BeCd4SSe4 (Imm2)

BeCd4SSe4 was built from MgCd4SSe4 (Imm2; itself made from CdSe by substitution) by replacing Mg by Be.

How was it computed?
Structure relaxed by r2SCAN in our DFT code. Also run on that structure: the hybrid HSE06 (VASP).

Computing times, on virtual CPUs of a shared AMD EPYC server
Method | k-points | One run
r2SCAN (our DFT code) | 6×6×6 | 2.3 min on 1 CPU
HSE06 (VASP) | 3×3×3 | not given
One run is the wall time to compute the 10-atom cell from scratch, at fixed geometry with those k-points, plus any analysis of its bands, orbitals and charges, which differs between methods.

The formation energy's elemental references include the S8 molecule. For the thermal conductivity, force constants were fitted to randomly displaced supercells, with k-meshes of their own, for the phonons' Boltzmann equation with three-phonon, four-phonon and isotope scattering. The crystal is perfect, ordered and at its 0 K volume, and conduction and scattering by electrons are left out. With r2SCAN or PBEsol, half of about 90 measured crystals came within a fifth and nine in ten within a factor of 2, not counting the softest and most anharmonic, for which no value is given. Heat that tunnels between modes is added, by Wigner's formula. A random alloy can conduct several times less than an ordered one, and tens of times less if its masses differ widely. A learned potential lacks long-range dipole forces, and is typically 10 to 25% from DFT.

What does the calculation predict?
Property | Method and value
Band gap (eV) | r2SCAN gives 1.29, HSE06 gives 1.79
Formation energy (eV/atom) | r2SCAN gives −0.759
Volume per atom (Å³) | r2SCAN gives 25.49
Mean lattice thermal conductivity at 300 K (W/(m K)) | r2SCAN gives 3.07

In r2SCAN the gap is direct; the valence edge is mainly Se p; the conduction edge is mainly Cd s and Se s. PBEsol in our DFT code disagrees on the band gap, giving 0.75 eV. The machine-learned potential PET-OMAD-S disagrees on the mean lattice thermal conductivity at 300 K, giving 3.86 W/(m K).

What is known of its stability?
At 0 K, r2SCAN finds no imaginary vibration at the zone centre.

Where are the atoms?
The crystal is orthorhombic (Imm2). Its primitive cell in JSON:
{"lattice_angstrom": [[0.0, -4.1242, 0.0], [-4.0862, 0.0, 0.0], [2.0431, -2.0621, -15.1254]], "species": ["Be", "S", "Se", "Se", "Se", "Se", "Cd", "Cd", "Cd", "Cd"], "fractional": [[0.1965, 0.8035, 0.6069], [0.1638, 0.3362, 0.6723], [0.9507, 0.5493, 0.0985], [0.3419, 0.1581, 0.3161], [0.7329, 0.7671, 0.5342], [0.5595, 0.9405, 0.881], [0.0056, 0.9944, 0.9889], [0.3967, 0.6033, 0.2065], [0.788, 0.212, 0.4241], [0.6143, 0.3857, 0.7714]]}